Relaxed structures: HfVS4

Sheets with different numbers of (100) layers were taken from layered HfVS4, stacked as in the bulk. Indices refer to the conventional cell of the ordered crystal (P2/m). On the hexagonal axes of the simpler crystal in which V and Hf aren't told apart, (100) is of the type {0001}. Each sheet stands free in vacuum, and its atoms and in-plane lattice relaxed.

A sheet of HfVS4 (P2/m), 1 layer, spin-polarized, relaxed in PBE+D3(BJ) (GPAW):
6
Lattice="5.9435 0 0 0 3.424 0 0 0 15.9677" pbc="T T F"
S 1.896 0 6.492
S 5.05 1.712 6.557
V 0 0 7.984
Hf 2.972 1.712 7.984
S 0.893 1.712 9.41
S 4.047 0 9.476

A sheet of HfVS4 (P2/m), 2 layers, spin-polarized, relaxed in PBE+D3(BJ) (GPAW):
12
Lattice="5.9373 0 0 0 3.4192 0 0 0 21.5549" pbc="T T F"
S 1.883 0 6.47
S 5.053 1.71 6.542
Hf 2.961 1.71 7.939
V 5.912 0 8.001
S 0.899 1.71 9.393
S 4.036 0 9.452
S 1.912 0 12.103
S 5.05 1.71 12.161
V 0.037 0 13.554
Hf 2.988 1.71 13.616
S 0.896 1.71 15.012
S 4.066 0 15.084
